Relaxed structures: Zr3AlC2

In Zr3AlC2, one C atom in 12 was replaced by S, Cl or Se. All runs used one cell of 36 atoms, in which the atoms and the lattice relaxed.

S substituting for C in Zr3AlC2 (P63/mmc), 1 in 12, relaxed in r2SCAN:
{"group": "P31m", "cell": {"a": 5.824, "c": 19.889}, "sites": [["Al", "3c", 0, 0.3234, 0.2481], ["Al", "3c", 0, 0.3311, 0.7508], ["C", "1a", 0, 0, 0.0707], ["C", "2b", "1/3", "2/3", 0.0708], ["C", "2b", "1/3", "2/3", 0.4292], ["C", "3c", 0, 0.6664, 0.929], ["C", "3c", 0, 0.6669, 0.5726], ["S", "1a", 0, 0, 0.428], ["Zr", "1a", 0, 0, 0.6315], ["Zr", "1a", 0, 0, 0.87], ["Zr", "2b", "1/3", "2/3", 0.6331], ["Zr", "2b", "1/3", "2/3", 0.8698], ["Zr", "3c", 0, 0.3335, 0.9999], ["Zr", "3c", 0, 0.3487, 0.5031], ["Zr", "3c", 0, 0.642, 0.3644], ["Zr", "3c", 0, 0.6666, 0.13]]}

S substituting for C in Zr3AlC2 (P63/mmc), 1 in 12, relaxed in PBEsol:
{"group": "P31m", "cell": {"a": 5.775, "c": 19.75}, "sites": [["Al", "3c", 0, 0.3243, 0.248], ["Al", "3c", 0, 0.3321, 0.7509], ["C", "1a", 0, 0, 0.0705], ["C", "2b", "1/3", "2/3", 0.0706], ["C", "2b", "1/3", "2/3", 0.4295], ["C", "3c", 0, 0.6665, 0.9292], ["C", "3c", 0, 0.6671, 0.5726], ["S", "1a", 0, 0, 0.4279], ["Zr", "1a", 0, 0, 0.6313], ["Zr", "1a", 0, 0, 0.8704], ["Zr", "2b", "1/3", "2/3", 0.6326], ["Zr", "2b", "1/3", "2/3", 0.8702], ["Zr", "3c", 0, 0.3334, 0.9999], ["Zr", "3c", 0, 0.3475, 0.5029], ["Zr", "3c", 0, 0.6417, 0.365], ["Zr", "3c", 0, 0.6665, 0.1295]]}

S substituting for C in Zr3AlC2 (P63/mmc), 1 in 12, relaxed in r2SCAN+D3(BJ)+SOC:
{"group": "P31m", "cell": {"a": 5.8, "c": 19.795}, "sites": [["Al", "3c", 0, 0.3229, 0.2481], ["Al", "3c", 0, 0.331, 0.7508], ["C", "1a", 0, 0, 0.0708], ["C", "2b", "1/3", "2/3", 0.0709], ["C", "2b", "1/3", "2/3", 0.4291], ["C", "3c", 0, 0.6664, 0.9289], ["C", "3c", 0, 0.667, 0.5728], ["S", "1a", 0, 0, 0.4279], ["Zr", "1a", 0, 0, 0.632], ["Zr", "1a", 0, 0, 0.8696], ["Zr", "2b", "1/3", "2/3", 0.6335], ["Zr", "2b", "1/3", "2/3", 0.8693], ["Zr", "3c", 0, 0.3335, 0.9999], ["Zr", "3c", 0, 0.3485, 0.5031], ["Zr", "3c", 0, 0.6423, 0.364], ["Zr", "3c", 0, 0.6665, 0.1304]]}

S substituting for C in Zr3AlC2 (P63/mmc), 1 in 12, relaxed in HSE06:
{"group": "P31m", "cell": {"a": 5.801, "c": 19.828}, "sites": [["Al", "3c", 0, 0.3249, 0.2482], ["Al", "3c", 0, 0.3321, 0.7508], ["C", "1a", 0, 0, 0.0707], ["C", "2b", "1/3", "2/3", 0.0708], ["C", "2b", "1/3", "2/3", 0.4293], ["C", "3c", 0, 0.6665, 0.9292], ["C", "3c", 0, 0.667, 0.5725], ["S", "1a", 0, 0, 0.4282], ["Zr", "1a", 0, 0, 0.631], ["Zr", "1a", 0, 0, 0.8705], ["Zr", "2b", "1/3", "2/3", 0.6324], ["Zr", "2b", "1/3", "2/3", 0.8703], ["Zr", "3c", 0, 0.3335, 0.9999], ["Zr", "3c", 0, 0.3486, 0.5029], ["Zr", "3c", 0, 0.6419, 0.365], ["Zr", "3c", 0, 0.6666, 0.1296]]}

Cl substituting for C in Zr3AlC2 (P63/mmc), 1 in 12, relaxed in r2SCAN:
{"group": "P31m", "cell": {"a": 5.818, "c": 19.901}, "sites": [["Al", "3c", 0, 0.6705, 0.2492], ["Al", "3c", 0, 0.6778, 0.7522], ["C", "1a", 0, 0, 0.9295], ["C", "2b", "1/3", "2/3", 0.57], ["C", "2b", "1/3", "2/3", 0.9293], ["C", "3c", 0, 0.3326, 0.4276], ["C", "3c", 0, 0.3337, 0.0711], ["Cl", "1a", 0, 0, 0.5718], ["Zr", "1a", 0, 0, 0.1299], ["Zr", "1a", 0, 0, 0.3686], ["Zr", "2b", "1/3", "2/3", 0.1304], ["Zr", "2b", "1/3", "2/3", 0.3658], ["Zr", "3c", 0, 0.3333, 0.8701], ["Zr", "3c", 0, 0.3625, 0.6369], ["Zr", "3c", 0, 0.6441, 0.4958], ["Zr", "3c", 0, 0.6664, 0.0002]]}

Cl substituting for C in Zr3AlC2 (P63/mmc), 1 in 12, relaxed in PBEsol:
{"group": "P31m", "cell": {"a": 5.769, "c": 19.755}, "sites": [["Al", "3c", 0, 0.3247, 0.2478], ["Al", "3c", 0, 0.3306, 0.7508], ["C", "1a", 0, 0, 0.0704], ["C", "2b", "1/3", "2/3", 0.0705], ["C", "2b", "1/3", "2/3", 0.4302], ["C", "3c", 0, 0.6664, 0.9292], ["C", "3c", 0, 0.6673, 0.5723], ["Cl", "1a", 0, 0, 0.4279], ["Zr", "1a", 0, 0, 0.6312], ["Zr", "1a", 0, 0, 0.8704], ["Zr", "2b", "1/3", "2/3", 0.6333], ["Zr", "2b", "1/3", "2/3", 0.8701], ["Zr", "3c", 0, 0.3335, 0.9999], ["Zr", "3c", 0, 0.3526, 0.5037], ["Zr", "3c", 0, 0.6386, 0.364], ["Zr", "3c", 0, 0.6666, 0.1296]]}

Cl substituting for C in Zr3AlC2 (P63/mmc), 1 in 12, relaxed in r2SCAN+D3(BJ)+SOC:
{"group": "P31m", "cell": {"a": 5.794, "c": 19.807}, "sites": [["Al", "3c", 0, 0.3216, 0.2478], ["Al", "3c", 0, 0.3294, 0.7508], ["C", "1a", 0, 0, 0.0706], ["C", "2b", "1/3", "2/3", 0.0708], ["C", "2b", "1/3", "2/3", 0.4299], ["C", "3c", 0, 0.6663, 0.9288], ["C", "3c", 0, 0.6674, 0.5725], ["Cl", "1a", 0, 0, 0.4281], ["Zr", "1a", 0, 0, 0.6319], ["Zr", "1a", 0, 0, 0.8697], ["Zr", "2b", "1/3", "2/3", 0.6346], ["Zr", "2b", "1/3", "2/3", 0.8692], ["Zr", "3c", 0, 0.3335, 0.9998], ["Zr", "3c", 0, 0.3552, 0.5042], ["Zr", "3c", 0, 0.638, 0.3628], ["Zr", "3c", 0, 0.6666, 0.1303]]}

Cl substituting for C in Zr3AlC2 (P63/mmc), 1 in 12, relaxed in HSE06:
{"group": "P31m", "cell": {"a": 5.796, "c": 19.835}, "sites": [["Al", "3c", 0, 0.3248, 0.248], ["Al", "3c", 0, 0.3306, 0.7507], ["C", "1a", 0, 0, 0.0705], ["C", "2b", "1/3", "2/3", 0.0706], ["C", "2b", "1/3", "2/3", 0.4301], ["C", "3c", 0, 0.6664, 0.929], ["C", "3c", 0, 0.6675, 0.5722], ["Cl", "1a", 0, 0, 0.4284], ["Zr", "1a", 0, 0, 0.6308], ["Zr", "1a", 0, 0, 0.8705], ["Zr", "2b", "1/3", "2/3", 0.6335], ["Zr", "2b", "1/3", "2/3", 0.8701], ["Zr", "3c", 0, 0.3336, 0.9998], ["Zr", "3c", 0, 0.3556, 0.504], ["Zr", "3c", 0, 0.6376, 0.3638], ["Zr", "3c", 0, 0.6668, 0.1295]]}

Se substituting for C in Zr3AlC2 (P63/mmc), 1 in 12, relaxed in r2SCAN:
{"group": "P31m", "cell": {"a": 5.846, "c": 19.915}, "sites": [["Al", "3c", 0, 0.6703, 0.2486], ["Al", "3c", 0, 0.6833, 0.753], ["C", "1a", 0, 0, 0.9298], ["C", "2b", "1/3", "2/3", 0.5708], ["C", "2b", "1/3", "2/3", 0.9296], ["C", "3c", 0, 0.3328, 0.4262], ["C", "3c", 0, 0.3337, 0.0711], ["Se", "1a", 0, 0, 0.5729], ["Zr", "1a", 0, 0, 0.1297], ["Zr", "1a", 0, 0, 0.3678], ["Zr", "2b", "1/3", "2/3", 0.1301], ["Zr", "2b", "1/3", "2/3", 0.3656], ["Zr", "3c", 0, 0.3336, 0.8707], ["Zr", "3c", 0, 0.3678, 0.6373], ["Zr", "3c", 0, 0.6455, 0.4953], ["Zr", "3c", 0, 0.6665, 0.0004]]}

Se substituting for C in Zr3AlC2 (P63/mmc), 1 in 12, relaxed in PBEsol:
{"group": "P31m", "cell": {"a": 5.796, "c": 19.777}, "sites": [["Al", "3c", 0, 0.6708, 0.2485], ["Al", "3c", 0, 0.6816, 0.7532], ["C", "1a", 0, 0, 0.9301], ["C", "2b", "1/3", "2/3", 0.5703], ["C", "2b", "1/3", "2/3", 0.9299], ["C", "3c", 0, 0.3326, 0.4262], ["C", "3c", 0, 0.3337, 0.0709], ["Se", "1a", 0, 0, 0.5731], ["Zr", "1a", 0, 0, 0.1293], ["Zr", "1a", 0, 0, 0.368], ["Zr", "2b", "1/3", "2/3", 0.1297], ["Zr", "2b", "1/3", "2/3", 0.366], ["Zr", "3c", 0, 0.3337, 0.8712], ["Zr", "3c", 0, 0.3688, 0.6367], ["Zr", "3c", 0, 0.6466, 0.4953], ["Zr", "3c", 0, 0.6666, 0.0005]]}

Se substituting for C in Zr3AlC2 (P63/mmc), 1 in 12, relaxed in r2SCAN+D3(BJ)+SOC:
{"group": "P31m", "cell": {"a": 5.822, "c": 19.819}, "sites": [["Al", "3c", 0, 0.3159, 0.247], ["Al", "3c", 0, 0.3296, 0.7514], ["C", "1a", 0, 0, 0.0703], ["C", "2b", "1/3", "2/3", 0.0705], ["C", "2b", "1/3", "2/3", 0.4291], ["C", "3c", 0, 0.6663, 0.9288], ["C", "3c", 0, 0.6673, 0.5739], ["Se", "1a", 0, 0, 0.4269], ["Zr", "1a", 0, 0, 0.6327], ["Zr", "1a", 0, 0, 0.8698], ["Zr", "2b", "1/3", "2/3", 0.6349], ["Zr", "2b", "1/3", "2/3", 0.8694], ["Zr", "3c", 0, 0.3334, 0.9996], ["Zr", "3c", 0, 0.3543, 0.5047], ["Zr", "3c", 0, 0.6323, 0.3623], ["Zr", "3c", 0, 0.6663, 0.1298]]}

Se substituting for C in Zr3AlC2 (P63/mmc), 1 in 12, relaxed in HSE06:
{"group": "P31m", "cell": {"a": 5.823, "c": 19.854}, "sites": [["Al", "3c", 0, 0.669, 0.2487], ["Al", "3c", 0, 0.6804, 0.7529], ["C", "1a", 0, 0, 0.9298], ["C", "2b", "1/3", "2/3", 0.5708], ["C", "2b", "1/3", "2/3", 0.9297], ["C", "3c", 0, 0.3328, 0.4264], ["C", "3c", 0, 0.3336, 0.0709], ["Se", "1a", 0, 0, 0.5727], ["Zr", "1a", 0, 0, 0.1293], ["Zr", "1a", 0, 0, 0.3684], ["Zr", "2b", "1/3", "2/3", 0.1295], ["Zr", "2b", "1/3", "2/3", 0.3663], ["Zr", "3c", 0, 0.3334, 0.8711], ["Zr", "3c", 0, 0.3679, 0.6366], ["Zr", "3c", 0, 0.6458, 0.4954], ["Zr", "3c", 0, 0.6664, 0.0003]]}

Se substituting for C in Zr3AlC2 (P63/mmc), 1 in 12, relaxed in HISS:
{"group": "P31m", "cell": {"a": 5.814, "c": 19.834}, "sites": [["Al", "3c", 0, 0.3198, 0.2472], ["Al", "3c", 0, 0.3312, 0.7513], ["C", "1a", 0, 0, 0.0702], ["C", "2b", "1/3", "2/3", 0.0703], ["C", "2b", "1/3", "2/3", 0.4292], ["C", "3c", 0, 0.6664, 0.9291], ["C", "3c", 0, 0.6672, 0.5734], ["Se", "1a", 0, 0, 0.4275], ["Zr", "1a", 0, 0, 0.6317], ["Zr", "1a", 0, 0, 0.8706], ["Zr", "2b", "1/3", "2/3", 0.6337], ["Zr", "2b", "1/3", "2/3", 0.8704], ["Zr", "3c", 0, 0.3336, 0.9996], ["Zr", "3c", 0, 0.3546, 0.5046], ["Zr", "3c", 0, 0.6325, 0.3633], ["Zr", "3c", 0, 0.6666, 0.1291]]}
